Relaxed structures: Ca8Pd6CuAg

Biaxial strain was applied to Ca8Pd6CuAg in the (100) plane. Positive strain is tensile. Indices refer to the conventional cell of the ordered crystal (Fmm2). The atoms and the rest of the lattice relaxed, so that the only stress is the imposed one.

Ca8Pd6CuAg (Fmm2), -1.5% biaxial strain in the (100) plane, relaxed in r2SCAN (VASP):
{"group": "Fmm2", "cell": {"a": 8.099, "b": 8.652, "c": 21.462}, "sites": [["Ag", "4a", 0, 0, 0.966], ["Ca", "4a", 0, 0, 0.1133], ["Ca", "4a", 0, 0, 0.6107], ["Ca", "8b", 0.25, 0.25, 0.0008], ["Ca", "8c", 0, 0.2483, 0.2487], ["Ca", "8d", 0.2486, 0, 0.8554], ["Cu", "4a", 0, 0, 0.4619], ["Pd", "8b", 0.25, 0.25, 0.1396], ["Pd", "8c", 0, 0.2399, 0.3939], ["Pd", "8d", 0.2467, 0, 0.718]]}

Ca8Pd6CuAg (Fmm2), -1.5% biaxial strain in the (100) plane, relaxed in PBEsol (VASP):
{"group": "Fmm2", "cell": {"a": 7.973, "b": 8.609, "c": 21.189}, "sites": [["Ag", "4a", 0, 0, 0.9663], ["Ca", "4a", 0, 0, 0.1133], ["Ca", "4a", 0, 0, 0.6106], ["Ca", "8b", 0.25, 0.25, 0.0008], ["Ca", "8c", 0, 0.2481, 0.2488], ["Ca", "8d", 0.2485, 0, 0.8554], ["Cu", "4a", 0, 0, 0.4621], ["Pd", "8b", 0.25, 0.25, 0.1397], ["Pd", "8c", 0, 0.2408, 0.3936], ["Pd", "8d", 0.2461, 0, 0.7179]]}

Ca8Pd6CuAg (Fmm2), -3% biaxial strain in the (100) plane, relaxed in r2SCAN (VASP):
{"group": "Fmm2", "cell": {"a": 8.247, "b": 8.521, "c": 21.135}, "sites": [["Ag", "4a", 0, 0, 0.9664], ["Ca", "4a", 0, 0, 0.1129], ["Ca", "4a", 0, 0, 0.61], ["Ca", "8b", 0.25, 0.25, 0.0007], ["Ca", "8c", 0, 0.2485, 0.2493], ["Ca", "8d", 0.2484, 0, 0.8557], ["Cu", "4a", 0, 0, 0.4627], ["Pd", "8b", 0.25, 0.25, 0.1393], ["Pd", "8c", 0, 0.2395, 0.3933], ["Pd", "8d", 0.2469, 0, 0.7182]]}

Ca8Pd6CuAg (Fmm2), -3% biaxial strain in the (100) plane, relaxed in PBEsol (VASP):
{"group": "Fmm2", "cell": {"a": 8.126, "b": 8.478, "c": 20.866}, "sites": [["Ag", "4a", 0, 0, 0.9667], ["Ca", "4a", 0, 0, 0.1129], ["Ca", "4a", 0, 0, 0.6099], ["Ca", "8b", 0.25, 0.25, 0.0006], ["Ca", "8c", 0, 0.2484, 0.2493], ["Ca", "8d", 0.2484, 0, 0.8558], ["Cu", "4a", 0, 0, 0.463], ["Pd", "8b", 0.25, 0.25, 0.1393], ["Pd", "8c", 0, 0.2403, 0.393], ["Pd", "8d", 0.2466, 0, 0.7181]]}

Ca8Pd6CuAg (Fmm2), -4.5% biaxial strain in the (100) plane, relaxed in r2SCAN (VASP):
{"group": "Fmm2", "cell": {"a": 8.389, "b": 8.395, "c": 20.808}, "sites": [["Ag", "4a", 0, 0, 0.0332], ["Ca", "4a", 0, 0, 0.3906], ["Ca", "4a", 0, 0, 0.8874], ["Ca", "8b", 0.25, 0.25, 0.4994], ["Ca", "8c", 0, 0.2482, 0.1441], ["Ca", "8d", 0.2487, 0, 0.7502], ["Cu", "4a", 0, 0, 0.5363], ["Pd", "8b", 0.25, 0.25, 0.3612], ["Pd", "8c", 0, 0.2472, 0.2815], ["Pd", "8d", 0.2389, 0, 0.6074]]}

Ca8Pd6CuAg (Fmm2), -4.5% biaxial strain in the (100) plane, relaxed in PBEsol (VASP):
{"group": "Fmm2", "cell": {"a": 8.284, "b": 8.347, "c": 20.544}, "sites": [["Ag", "4a", 0, 0, 0.9671], ["Ca", "4a", 0, 0, 0.1126], ["Ca", "4a", 0, 0, 0.6095], ["Ca", "8b", 0.25, 0.25, 0.0004], ["Ca", "8c", 0, 0.2487, 0.2497], ["Ca", "8d", 0.2483, 0, 0.8561], ["Cu", "4a", 0, 0, 0.464], ["Pd", "8b", 0.25, 0.25, 0.1389], ["Pd", "8c", 0, 0.2396, 0.3923], ["Pd", "8d", 0.2471, 0, 0.7184]]}

Ca8Pd6CuAg (Fmm2), -4.5% biaxial strain in the (100) plane, other dimensions held, relaxed in r2SCAN (VASP):
{"group": "Fmm2", "cell": {"a": 7.964, "b": 8.389, "c": 20.808}, "sites": [["Ag", "4a", 0, 0, 0.9677], ["Ca", "4a", 0, 0, 0.1126], ["Ca", "4a", 0, 0, 0.609], ["Ca", "8b", 0.25, 0.25, 0.0009], ["Ca", "8c", 0, 0.2471, 0.2496], ["Ca", "8d", 0.247, 0, 0.8558], ["Cu", "4a", 0, 0, 0.4639], ["Pd", "8b", 0.25, 0.25, 0.1381], ["Pd", "8c", 0, 0.2396, 0.392], ["Pd", "8d", 0.2448, 0, 0.7194]]}

Ca8Pd6CuAg (Fmm2), -4.5% biaxial strain in the (100) plane, other dimensions held, relaxed in PBEsol (VASP):
{"group": "Fmm2", "cell": {"a": 7.833, "b": 8.347, "c": 20.544}, "sites": [["Ag", "4a", 0, 0, 0.968], ["Ca", "4a", 0, 0, 0.1126], ["Ca", "4a", 0, 0, 0.6088], ["Ca", "8b", 0.25, 0.25, 0.0009], ["Ca", "8c", 0, 0.2463, 0.2496], ["Ca", "8d", 0.2468, 0, 0.8559], ["Cu", "4a", 0, 0, 0.4643], ["Pd", "8b", 0.25, 0.25, 0.1381], ["Pd", "8c", 0, 0.2403, 0.3918], ["Pd", "8d", 0.2435, 0, 0.7193]]}
